Computed properties of Ti2Se3 (R-3)

The starting structure is a calculated one from the Alexandria database (agm002244685).

How was it computed?
VASP relaxed the cell in r2SCAN, with PBE PAW potentials (Ti_sv, Se), a 450 eV cutoff, Gaussian smearing of 0.1 eV. That geometry also served for the hybrid HSE06 (VASP). A copy was also relaxed with PBEsol (VASP) and the machine-learned potential PET-MAD-S 1.6.

Computing times, on virtual CPUs of a shared Intel Xeon server
Method | k-points | One run
r2SCAN (VASP) | 6×6×6 | not given
r2SCAN (GPAW) | 6×6×6 | 5.5 min on 8 CPUs
PBEsol (VASP) | 6×6×6 | not given
SCAN (GPAW) | 6×6×6 | 4 min on 8 CPUs
mBEEF (VASP) | 6×6×6 | not given
HSE06 (VASP) | 6×6×6 | not given
PET-MAD-S 1.6 | n/a | under 1 s on 1 CPU
One run is the wall time to compute the 10-atom cell from scratch, at fixed geometry with those k-points, plus any analysis of its bands, orbitals and charges, which differs between methods. HSE06 (VASP) takes its exact exchange from every second k-point along each axis.

HSE06 tends to make a metal's bands too wide and its moments too large, so a GGA is often nearer to measurement. The density of states is a broadened average over interpolated bands, and can be 20% or more from the value at the Fermi level itself.

Where are the atoms?
data_Ti2Se3
_symmetry_space_group_name_H-M 'R-3'
_symmetry_Int_Tables_number 148
_cell_length_a 6.261
_cell_length_b 6.261
_cell_length_c 17.977
_cell_angle_alpha 90
_cell_angle_beta 90
_cell_angle_gamma 120
loop_
_atom_site_label
_atom_site_fract_x
_atom_site_fract_y
_atom_site_fract_z
Ti1 0 0 0
Ti2 0 0 0.5
Ti3 0 0 0.1631
Se1 0.0004 0.3391 0.0816

What is known of its stability?
At 0 K, PET-MAD-S 1.6 finds no imaginary vibration in a supercell of 80 atoms.

What does the calculation predict?
Property | r2SCAN | PBEsol | PET-MAD-S 1.6 | HSE06
Formation energy (eV/atom) | −1.359 | −1.230 | −1.370 | n/a
Bulk modulus (GPa) | n/a | n/a | 66 | n/a
Density of states within 0.4 eV of E_F (states/eV per atom) | 0.65 | 0.65 | n/a | 0.42

The tight-binding model GFN1-xTB disagrees on the density of states within 0.4 eV of E_F, giving 2.77 states/eV per atom.